Relaxed structures: RhNi3Se8

One point defect at a time was put into RhNi3Se8: Se-on-Ni antisite; Se vacancy (next to 2 Ni and 1 Rh); Ni interstitial. The perfect cell has 36 atoms. Its lattice was held, and the atoms relaxed.

A neutral Se-on-Ni antisite in RhNi3Se8 (P-3m1), 36-atom cell, relaxed in r2SCAN+D3(BJ):
36
Lattice="-3.5813 6.203 4.9531 -3.5813 -6.203 4.9531 7.1626 0 4.9531" pbc="T T T"
Se 0.138 -2.009 3.568
Se -1.832 1.081 3.677
Se 1.835 1.074 3.696
Rh 0.008 0.039 4.934
Se -1.791 -3.101 4.953
Ni 3.581 0 4.953
Ni -1.791 3.101 4.953
Ni 1.788 3.102 4.958
Rh -3.589 6.164 4.972
Se -3.585 2.068 6.104
Se 3.57 2.058 6.117
Se 0.185 -4.223 6.214
Se 5.328 -1.074 6.21
Se 1.821 -1.034 6.179
Se -0.003 2.122 6.202
Se -1.749 5.122 6.229
Se -3.72 -4.194 6.338
Se -1.821 -0.873 6.31
Se -5.342 0.873 8.55
Se 3.397 -1.98 8.645
Se -1.821 1.047 8.628
Se 1.76 -5.169 8.68
Se -0.004 -2.121 8.678
Se 1.828 1.061 8.661
Se 0.011 4.145 8.743
Se 3.584 4.081 8.657
Se -3.577 -2.068 8.755
Ni 1.762 -3.114 9.927
Ni -3.563 -0.023 9.905
Rh 0 0 9.906
Ni 3.563 0.023 9.908
Ni -1.762 3.114 9.885
Ni 1.793 3.101 9.901
Se 0.004 2.121 11.134
Se -1.828 -1.061 11.152
Se 1.821 -1.047 11.185

A neutral Se-on-Ni antisite in RhNi3Se8 (P-3m1), 36-atom cell, relaxed in rVV10:
36
Lattice="-3.6622 6.3431 5.0223 -3.6622 -6.3431 5.0223 7.3243 0 5.0223" pbc="T T T"
Se 0.161 -2.043 3.618
Se -1.871 1.103 3.722
Se 1.875 1.1 3.736
Se -1.831 -3.172 5.022
Rh 0.013 0.047 5.008
Ni 3.662 0 5.022
Ni -1.831 3.172 5.022
Ni 1.83 3.173 5.026
Se -3.668 2.119 6.199
Se 3.647 2.103 6.208
Se 0.205 -4.327 6.306
Se 1.862 -1.051 6.28
Se 5.449 -1.1 6.309
Se 0 2.173 6.3
Se -1.792 5.24 6.322
Se -3.823 -4.3 6.426
Se -1.863 -0.871 6.403
Se -5.461 0.871 8.664
Se -1.856 1.071 8.742
Se 1.8 -5.292 8.787
Se -0.012 -2.161 8.781
Se 3.458 -2.016 8.761
Se 1.86 1.085 8.768
Se 3.662 4.17 8.767
Se -3.656 -2.119 8.867
Se 0.015 4.24 8.859
Ni -3.636 -0.03 10.044
Rh 0 0 10.045
Ni 3.636 0.03 10.045
Ni -1.791 3.184 10.031
Ni 1.833 3.17 10.041
Ni 1.791 -3.184 10.059
Rh 3.649 6.296 10.059
Se -1.86 -1.085 11.321
Se 1.856 -1.071 11.348
Se 0.012 2.161 11.308

A neutral Se vacancy (next to 2 Ni and 1 Rh) in RhNi3Se8 (P-3m1), 36-atom cell, relaxed in r2SCAN+D3(BJ):
35
Lattice="-3.5813 6.203 4.9531 -3.5813 -6.203 4.9531 7.1626 0 4.9531" pbc="T T T"
Se 0.001 -2.059 3.675
Se -1.771 1.087 3.696
Ni -1.797 -3.076 4.928
Ni 1.781 -3.109 4.955
Ni 3.615 -0.058 5.024
Rh 0.025 0.024 4.969
Rh 7.142 -0.014 4.97
Ni -1.779 3.119 4.952
Ni 1.775 3.151 5.038
Se -0.03 -4.12 6.127
Se -1.789 -1.023 6.129
Se 3.539 2.028 6.052
Se -3.565 2.057 6.092
Se -3.592 -4.072 6.192
Se 1.841 -1.036 6.174
Se 0.033 2.113 6.189
Se -1.751 5.154 6.207
Se 5.395 -1.113 6.257
Se 1.818 1.042 8.633
Se 1.671 -5.209 8.657
Se -0.052 -2.188 8.691
Se 3.564 -2.078 8.718
Se -5.347 1.059 8.673
Se -1.851 1.054 8.669
Se 3.583 4.094 8.659
Se -3.536 -2.075 8.761
Se -0.019 4.152 8.772
Ni 1.784 -3.115 9.893
Ni -3.583 0.01 9.921
Rh -0.014 -0.014 9.909
Ni 3.598 0.001 9.871
Ni 1.8 3.092 9.901
Se 1.842 -1.062 11.124
Se 0.015 2.107 11.128
Se -1.842 -0.979 11.215

A neutral Se vacancy (next to 2 Ni and 1 Rh) in RhNi3Se8 (P-3m1), 36-atom cell, relaxed in rVV10:
35
Lattice="-3.6622 6.3431 5.0223 -3.6622 -6.3431 5.0223 7.3243 0 5.0223" pbc="T T T"
Se -0.001 -2.102 3.717
Se -1.804 1.113 3.735
Ni -1.84 -3.147 5.005
Rh 0.019 0.019 5.042
Rh 7.303 -0.013 5.042
Ni -1.817 3.192 5.016
Ni 3.693 -0.056 5.089
Ni 1.817 3.218 5.1
Se 3.612 2.071 6.141
Se -0.025 -4.206 6.22
Se -1.837 -1.051 6.235
Se -3.64 2.103 6.18
Se -3.686 -4.172 6.296
Se 1.882 -1.05 6.261
Se 0.042 2.154 6.273
Se -1.79 5.268 6.3
Se 5.528 -1.14 6.357
Se 1.857 1.063 8.746
Se 1.71 -5.331 8.768
Se -0.052 -2.236 8.8
Se 3.643 -2.126 8.84
Se -5.475 1.083 8.786
Se -1.891 1.077 8.779
Se 3.664 4.193 8.767
Se -3.612 -2.122 8.871
Se -0.022 4.248 8.885
Ni 1.823 -3.184 10.036
Rh -0.016 -0.014 10.045
Ni 3.677 -0.001 10.013
Ni -1.838 3.162 10.047
Ni 1.842 3.163 10.037
Ni -3.663 0.011 10.059
Se 1.871 -1.083 11.294
Se 0.024 2.152 11.293
Se -1.881 -0.991 11.383

A neutral Ni interstitial in RhNi3Se8 (P-3m1), 36-atom cell, relaxed in r2SCAN+D3(BJ):
37
Lattice="-3.5813 6.203 4.9531 -3.5813 -6.203 4.9531 7.1626 0 4.9531" pbc="T T T"
Ni -1.792 3.046 2.509
Se 0.032 -2.129 3.721
Se 1.873 0.999 3.744
Se -1.817 0.997 3.771
Ni -1.78 -3.102 4.956
Ni -3.582 -0.055 4.986
Ni 3.619 -0.086 4.972
Rh 0.046 -0.028 4.994
Ni 1.79 3.046 4.986
Rh -3.582 6.148 4.986
Ni -1.797 3.045 5.106
Se -0.017 -4.158 6.137
Se 3.602 2.005 6.112
Se -3.566 -4.135 6.193
Se -1.808 -1.086 6.226
Se 1.849 -1.113 6.23
Se 5.343 -1.145 6.227
Se -3.601 1.979 6.204
Se 0.03 2.058 6.292
Se -1.777 5.117 6.303
Se 1.775 -5.228 8.623
Se -0.032 -2.168 8.634
Se 3.599 -2.09 8.722
Se -5.345 1.034 8.698
Se -1.851 1.003 8.695
Se 1.806 0.975 8.699
Se 3.564 4.025 8.732
Se -3.604 -2.116 8.813
Se 0.015 4.047 8.789
Ni 1.795 -3.155 9.819
Rh -0.048 -0.082 9.931
Ni -1.792 3.046 9.939
Ni -3.621 -0.024 9.953
Ni 1.778 2.992 9.969
Se -1.875 -1.11 11.182
Se 1.815 -1.108 11.154
Se -0.034 2.018 11.204

A neutral Ni interstitial in RhNi3Se8 (P-3m1), 36-atom cell, relaxed in rVV10:
37
Lattice="-3.6622 6.3431 5.0223 -3.6622 -6.3431 5.0223 7.3243 0 5.0223" pbc="T T T"
Ni -1.832 3.115 2.545
Se 0.033 -2.173 3.763
Se -1.856 0.999 3.804
Se 1.909 1.021 3.783
Ni -1.819 -3.173 5.026
Ni 3.699 -0.088 5.042
Ni -3.663 -0.057 5.056
Rh 0.046 -0.028 5.064
Ni 1.83 3.115 5.056
Rh -3.663 6.286 5.056
Ni -1.838 3.113 5.165
Se -0.016 -4.252 6.229
Se 3.671 2.043 6.208
Se -3.628 -4.239 6.3
Se 5.467 -1.166 6.327
Se -1.846 -1.108 6.324
Se 1.885 -1.137 6.33
Se -3.68 2.028 6.289
Se 0.024 2.101 6.382
Se -1.819 5.229 6.39
Se 1.817 -5.342 8.744
Se -0.026 -2.215 8.752
Se 3.678 -2.141 8.845
Se -1.887 1.024 8.804
Se 1.844 0.995 8.809
Se -5.469 1.053 8.807
Se 3.626 4.126 8.834
Se -3.673 -2.156 8.926
Se 0.014 4.139 8.904
Ni 1.836 -3.226 9.969
Rh -0.048 -0.085 10.07
Ni -3.701 -0.025 10.092
Ni -1.832 3.115 10.078
Ni 1.817 3.06 10.108
Se 1.854 -1.112 11.33
Se -1.911 -1.134 11.351
Se -0.035 2.06 11.37
